Relaxed structures: Ti2SSe3

The S and Se atoms of Ti2SSe3 were arranged in different patterns on the sites that they share. All patterns used one cell of 12 atoms with 8 of these sites, and the atoms and the lattice relaxed.

Ti2SSe3 (P-3m1), P-3m1 order with 12% unlike pairs, relaxed in PBE+D3(BJ) (GPAW):
{"group": "P-3m1", "cell": {"a": 3.449, "c": 23.145}, "sites": [["S", "2d", "1/3", "2/3", 0.942], ["Se", "2d", "1/3", "2/3", 0.1858], ["Se", "2d", "1/3", "2/3", 0.4408], ["Se", "2d", "1/3", "2/3", 0.6949], ["Ti", "2c", 0, 0, 0.1162], ["Ti", "2c", 0, 0, 0.3728]]}
